Relaxed structures: ZrSnS4

In ZrSnS4, one S atom in 24 (site 2 of 4) was replaced by Cl, As or Se. All runs used one cell of 36 atoms, in which the atoms and the lattice relaxed.

Cl substituting for S (site 2 of 4) in ZrSnS4 (P-3m1), 1 in 24, spin-polarized, relaxed in PBE+D3(BJ) (VASP):
{"group": "P31m", "cell": {"a": 6.337, "c": 23.081}, "sites": [["Cl", "1a", 0, 0, 0.8061], ["S", "1a", 0, 0, 0.0635], ["S", "1a", 0, 0, 0.3126], ["S", "1a", 0, 0, 0.5597], ["S", "2b", "1/3", "2/3", 0.0629], ["S", "2b", "1/3", "2/3", 0.3127], ["S", "2b", "1/3", "2/3", 0.5598], ["S", "2b", "1/3", "2/3", 0.8085], ["S", "3c", 0, 0.3195, 0.9391], ["S", "3c", 0, 0.3333, 0.4385], ["S", "3c", 0, 0.3336, 0.1916], ["S", "3c", 0, 0.3341, 0.6856], ["Sn", "3c", 0, 0.6492, 0.8763], ["Sn", "3c", 0, 0.6665, 0.1276], ["Zr", "3c", 0, "2/3", 0.3757], ["Zr", "3c", 0, 0.6668, 0.6224]]}

As substituting for S (site 2 of 4) in ZrSnS4 (P-3m1), 1 in 24, spin-polarized, relaxed in PBE+D3(BJ) (VASP):
{"group": "P31m", "cell": {"a": 6.317, "c": 23.153}, "sites": [["As", "1a", 0, 0, 0.8005], ["S", "1a", 0, 0, 0.0628], ["S", "1a", 0, 0, 0.3129], ["S", "1a", 0, 0, 0.5595], ["S", "2b", "1/3", "2/3", 0.0631], ["S", "2b", "1/3", "2/3", 0.3129], ["S", "2b", "1/3", "2/3", 0.5595], ["S", "2b", "1/3", "2/3", 0.81], ["S", "3c", 0, 0.3327, 0.6854], ["S", "3c", 0, 0.3331, 0.1912], ["S", "3c", 0, 0.3333, 0.4387], ["S", "3c", 0, 0.3401, 0.9411], ["Sn", "3c", 0, 0.6666, 0.1271], ["Sn", "3c", 0, 0.6689, 0.8762], ["Zr", "3c", 0, 0.6666, 0.6222], ["Zr", "3c", 0, 0.6667, 0.3758]]}

Se substituting for S (site 2 of 4) in ZrSnS4 (P-3m1), 1 in 24, relaxed in PBE+D3(BJ) (VASP):
{"group": "P31m", "cell": {"a": 6.333, "c": 23.094}, "sites": [["S", "1a", 0, 0, 0.0627], ["S", "1a", 0, 0, 0.3129], ["S", "1a", 0, 0, 0.5598], ["S", "2b", "1/3", "2/3", 0.0626], ["S", "2b", "1/3", "2/3", 0.3129], ["S", "2b", "1/3", "2/3", 0.5598], ["S", "2b", "1/3", "2/3", 0.8112], ["S", "3c", 0, 0.3325, 0.9398], ["S", "3c", 0, 0.3333, 0.1909], ["S", "3c", 0, 0.3333, 0.4386], ["S", "3c", 0, 0.3336, 0.6855], ["Se", "1a", 0, 0, 0.8047], ["Sn", "3c", 0, 0.6635, 0.8756], ["Sn", "3c", 0, 0.6666, 0.1268], ["Zr", "3c", 0, 0.6667, 0.3757], ["Zr", "3c", 0, 0.6667, 0.6226]]}
